Relaxed structures: Cu2CoSn

Hydrostatic pressure was applied to Cu2CoSn. The atoms and the lattice relaxed at each pressure.

Cu2CoSn (Fm-3m), at 2 GPa, spin-polarized, relaxed in r2SCAN (VASP) (doubtful):
{"group": "Fm-3m", "cell": {"a": 5.995}, "sites": [["Co", "4b", 0, 0, 0.5], ["Cu", "8c", 0.25, 0.25, 0.25], ["Sn", "4a", 0, 0, 0]]}

Cu2CoSn (Fm-3m), at 2 GPa, spin-polarized, relaxed in PBEsol (VASP):
{"group": "Fm-3m", "cell": {"a": 5.94}, "sites": [["Co", "4b", 0, 0, 0.5], ["Cu", "8c", 0.25, 0.25, 0.25], ["Sn", "4a", 0, 0, 0]]}

Cu2CoSn (Fm-3m), at 4 GPa, spin-polarized, relaxed in r2SCAN (VASP) (doubtful):
{"group": "Fm-3m", "cell": {"a": 5.969}, "sites": [["Co", "4b", 0, 0, 0.5], ["Cu", "8c", 0.25, 0.25, 0.25], ["Sn", "4a", 0, 0, 0]]}

Cu2CoSn (Fm-3m), at 4 GPa, spin-polarized, relaxed in PBEsol (VASP):
{"group": "Fm-3m", "cell": {"a": 5.916}, "sites": [["Co", "4b", 0, 0, 0.5], ["Cu", "8c", 0.25, 0.25, 0.25], ["Sn", "4a", 0, 0, 0]]}

Cu2CoSn (Fm-3m), at 8 GPa, spin-polarized, relaxed in r2SCAN (VASP) (doubtful):
{"group": "Fm-3m", "cell": {"a": 5.922}, "sites": [["Co", "4b", 0, 0, 0.5], ["Cu", "8c", 0.25, 0.25, 0.25], ["Sn", "4a", 0, 0, 0]]}

Cu2CoSn (Fm-3m), at 8 GPa, spin-polarized, relaxed in PBEsol (VASP):
{"group": "Fm-3m", "cell": {"a": 5.869}, "sites": [["Co", "4b", 0, 0, 0.5], ["Cu", "8c", 0.25, 0.25, 0.25], ["Sn", "4a", 0, 0, 0]]}
